Relaxed structures: CdZnSeTe

Biaxial strain was applied to CdZnSeTe in the (10-10) plane. Positive strain is tensile. Indices refer to the conventional cell of the ordered crystal (R3m). The atoms and the rest of the lattice relaxed, so that the only stress is the imposed one.

CdZnSeTe (R3m), relaxed in SCAN+rVV10 (VASP):
{"group": "R3m", "cell": {"a": 4.3, "c": 21.055}, "sites": [["Cd", "3a", 0, 0, 0.0003], ["Se", "3a", 0, 0, 0.6235], ["Te", "3a", 0, 0, 0.1334], ["Zn", "3a", 0, 0, 0.5078]]}

CdZnSeTe (R3m), relaxed in LDA (SIESTA):
{"group": "R3m", "cell": {"a": 4.289, "c": 20.923}, "sites": [["Cd", "3a", 0, 0, 0.0002], ["Se", "3a", 0, 0, 0.3754], ["Te", "3a", 0, 0, 0.8672], ["Zn", "3a", 0, 0, 0.4921]]}

CdZnSeTe (R3m), -0.8% biaxial strain in the (10-10) plane, relaxed in r2SCAN (VASP):
{"group": "Cm", "cell": {"a": 7.559, "b": 4.297, "c": 7.461, "beta": 110.1}, "sites": [["Cd", "2a", 0.4986, 0.5, 0.9989], ["Se", "2a", 0.1245, 0.5, 0.872], ["Te", "2a", 0.1344, 0, 0.4008], ["Zn", "2a", 0.0075, 0.5, 0.5236]]}

CdZnSeTe (R3m), -0.8% biaxial strain in the (10-10) plane, relaxed in PBEsol (Quantum ESPRESSO):
{"group": "Cm", "cell": {"a": 7.504, "b": 4.265, "c": 7.404, "beta": 110.12}, "sites": [["Cd", "2a", 0.0013, 0, 0.0014], ["Se", "2a", 0.3751, 0, 0.1273], ["Te", "2a", 0.3658, 0.5, 0.5996], ["Zn", "2a", 0.4927, 0, 0.4764]]}

CdZnSeTe (R3m), -0.8% biaxial strain in the (10-10) plane, relaxed in LDA (SIESTA):
{"group": "Cm", "cell": {"a": 7.489, "b": 4.254, "c": 7.37, "beta": 110.19}, "sites": [["Cd", "2a", 0.0014, 0, 0.0015], ["Se", "2a", 0.3743, 0, 0.1253], ["Te", "2a", 0.3662, 0.5, 0.6008], ["Zn", "2a", 0.493, 0, 0.4772]]}

CdZnSeTe (R3m), +0.8% biaxial strain in the (10-10) plane, relaxed in r2SCAN (VASP):
{"group": "Cm", "cell": {"a": 7.45, "b": 4.367, "c": 7.525, "beta": 108.89}, "sites": [["Cd", "2a", 0.0009, 0, 0.0003], ["Se", "2a", 0.1228, 0.5, 0.8703], ["Te", "2a", 0.1326, 0, 0.3995], ["Zn", "2a", 0.0089, 0.5, 0.5252]]}

CdZnSeTe (R3m), +0.8% biaxial strain in the (10-10) plane, relaxed in PBEsol (Quantum ESPRESSO):
{"group": "Cm", "cell": {"a": 7.392, "b": 4.334, "c": 7.466, "beta": 108.89}, "sites": [["Cd", "2a", 0.0009, 0, 0.0002], ["Se", "2a", 0.123, 0.5, 0.871], ["Te", "2a", 0.1324, 0, 0.3991], ["Zn", "2a", 0.0089, 0.5, 0.525]]}

CdZnSeTe (R3m), +0.8% biaxial strain in the (10-10) plane, relaxed in SCAN+rVV10 (VASP):
{"group": "Cm", "cell": {"a": 7.392, "b": 4.335, "c": 7.481, "beta": 108.97}, "sites": [["Cd", "2a", 0.4998, 0.5, 0.0013], ["Se", "2a", 0.1212, 0.5, 0.8699], ["Te", "2a", 0.1337, 0, 0.3995], ["Zn", "2a", 0.0104, 0.5, 0.5246]]}

CdZnSeTe (R3m), +0.8% biaxial strain in the (10-10) plane, relaxed in LDA (SIESTA):
{"group": "Cm", "cell": {"a": 7.371, "b": 4.323, "c": 7.43, "beta": 108.92}, "sites": [["Cd", "2a", 0.0005, 0, 0.0001], ["Se", "2a", 0.1233, 0.5, 0.873], ["Te", "2a", 0.1322, 0, 0.3977], ["Zn", "2a", 0.0091, 0.5, 0.5245]]}

CdZnSeTe (R3m), +1.6% biaxial strain in the (10-10) plane, relaxed in r2SCAN (VASP):
{"group": "Cm", "cell": {"a": 7.398, "b": 4.401, "c": 7.558, "beta": 108.29}, "sites": [["Cd", "2a", 0.0019, 0, 0.0009], ["Se", "2a", 0.122, 0.5, 0.8696], ["Te", "2a", 0.1318, 0, 0.399], ["Zn", "2a", 0.0094, 0.5, 0.5258]]}

CdZnSeTe (R3m), +1.6% biaxial strain in the (10-10) plane, relaxed in PBEsol (Quantum ESPRESSO):
{"group": "Cm", "cell": {"a": 7.338, "b": 4.369, "c": 7.498, "beta": 108.28}, "sites": [["Cd", "2a", 0.0019, 0, 0.0009], ["Se", "2a", 0.122, 0.5, 0.8702], ["Te", "2a", 0.1316, 0, 0.3985], ["Zn", "2a", 0.0096, 0.5, 0.5257]]}

CdZnSeTe (R3m), +1.6% biaxial strain in the (10-10) plane, relaxed in SCAN+rVV10 (VASP):
{"group": "Cm", "cell": {"a": 7.338, "b": 4.369, "c": 7.514, "beta": 108.38}, "sites": [["Cd", "2a", 0.002, 0, 0.0015], ["Se", "2a", 0.1213, 0.5, 0.8693], ["Te", "2a", 0.132, 0, 0.399], ["Zn", "2a", 0.0098, 0.5, 0.5255]]}

CdZnSeTe (R3m), +1.6% biaxial strain in the (10-10) plane, relaxed in LDA (SIESTA):
{"group": "Cm", "cell": {"a": 7.314, "b": 4.357, "c": 7.462, "beta": 108.31}, "sites": [["Cd", "2a", 0.0017, 0, 0.0008], ["Se", "2a", 0.1224, 0.5, 0.8722], ["Te", "2a", 0.1311, 0, 0.397], ["Zn", "2a", 0.0098, 0.5, 0.5253]]}

CdZnSeTe (R3m), +1.6% biaxial strain in the (10-10) plane, other dimensions held, relaxed in r2SCAN (VASP):
{"group": "Cm", "cell": {"a": 7.503, "b": 4.401, "c": 7.6, "beta": 109.21}, "sites": [["Cd", "2a", 0.0016, 0, 0.9999], ["Se", "2a", 0.1229, 0.5, 0.8702], ["Te", "2a", 0.1319, 0, 0.3996], ["Zn", "2a", 0.0087, 0.5, 0.5255]]}

CdZnSeTe (R3m), +1.6% biaxial strain in the (10-10) plane, other dimensions held, relaxed in PBEsol (Quantum ESPRESSO):
{"group": "Cm", "cell": {"a": 7.447, "b": 4.369, "c": 7.541, "beta": 109.22}, "sites": [["Cd", "2a", 0.0016, 0, 0], ["Se", "2a", 0.1231, 0.5, 0.8709], ["Te", "2a", 0.1317, 0, 0.3991], ["Zn", "2a", 0.0087, 0.5, 0.5253]]}

CdZnSeTe (R3m), +1.6% biaxial strain in the (10-10) plane, other dimensions held, relaxed in LDA (SIESTA):
{"group": "Cm", "cell": {"a": 7.428, "b": 4.357, "c": 7.505, "beta": 109.26}, "sites": [["Cd", "2a", 0.0016, 0, 0.9998], ["Se", "2a", 0.1238, 0.5, 0.873], ["Te", "2a", 0.1311, 0, 0.3977], ["Zn", "2a", 0.0086, 0.5, 0.5248]]}
